Relaxed structures: HfC

In HfC, every Hf atom was replaced by Ti, Zr or Ta. Each began in the structure of HfC, and the atoms and the lattice relaxed within its symmetry.

TiC (Fm-3m), held on the lattice of HfC, relaxed in PBEsol (GPAW):
{"group": "Fm-3m", "cell": {"a": 4.618}, "sites": [["C", "4b", 0, 0, 0.5], ["Ti", "4a", 0, 0, 0]]}
